Relaxed structures: Pb3S2Se

In Pb3S2Se, every Pb atom was replaced by Ge or Sn. Each began in the structure of Pb3S2Se, and the atoms and the lattice relaxed within its symmetry.

Ge3S2Se (P-3m1), unstable to distortion according to a learned potential, relaxed in PBEsol (VASP):
{"group": "P-3m1", "cell": {"a": 3.831, "c": 9.361}, "sites": [["Ge", "1b", 0, 0, 0.5], ["Ge", "2d", "1/3", "2/3", 0.1765], ["S", "2d", "1/3", "2/3", 0.6616], ["Se", "1a", 0, 0, 0]]}

Ge3S2Se (P-3m1), unstable to distortion according to a learned potential, relaxed in PBE (GPAW):
{"group": "P-3m1", "cell": {"a": 3.894, "c": 9.523}, "sites": [["Ge", "1a", 0, 0, 0], ["Ge", "2d", "1/3", "2/3", 0.324], ["S", "2d", "1/3", "2/3", 0.838], ["Se", "1b", 0, 0, 0.5]]}

Ge3S2Se (P-3m1), unstable to distortion according to a learned potential, relaxed in LDA (SIESTA):
{"group": "P-3m1", "cell": {"a": 3.839, "c": 9.382}, "sites": [["Ge", "1a", 0, 0, 0], ["Ge", "2d", "1/3", "2/3", 0.3225], ["S", "2d", "1/3", "2/3", 0.8388], ["Se", "1b", 0, 0, 0.5]]}

Sn3S2Se (P-3m1), relaxed in LDA (SIESTA):
{"group": "P-3m1", "cell": {"a": 4.108, "c": 10.051}, "sites": [["S", "2d", "1/3", "2/3", 0.8384], ["Se", "1b", 0, 0, 0.5], ["Sn", "1a", 0, 0, 0], ["Sn", "2d", "1/3", "2/3", 0.3235]]}

Sn3S2Se (P-3m1), held on the lattice of Pb3S2Se, relaxed in PBE (GPAW):
{"group": "P-3m1", "cell": {"a": 4.292, "c": 10.512}, "sites": [["S", "2d", "1/3", "2/3", 0.6625], ["Se", "1a", 0, 0, 0], ["Sn", "1b", 0, 0, 0.5], ["Sn", "2d", "1/3", "2/3", 0.1752]]}

Sn3S2Se (P-3m1), held on the lattice of Pb3S2Se, relaxed in LDA (SIESTA):
{"group": "P-3m1", "cell": {"a": 4.207, "c": 10.303}, "sites": [["S", "2d", "1/3", "2/3", 0.8381], ["Se", "1b", 0, 0, 0.5], ["Sn", "1a", 0, 0, 0], ["Sn", "2d", "1/3", "2/3", 0.3238]]}
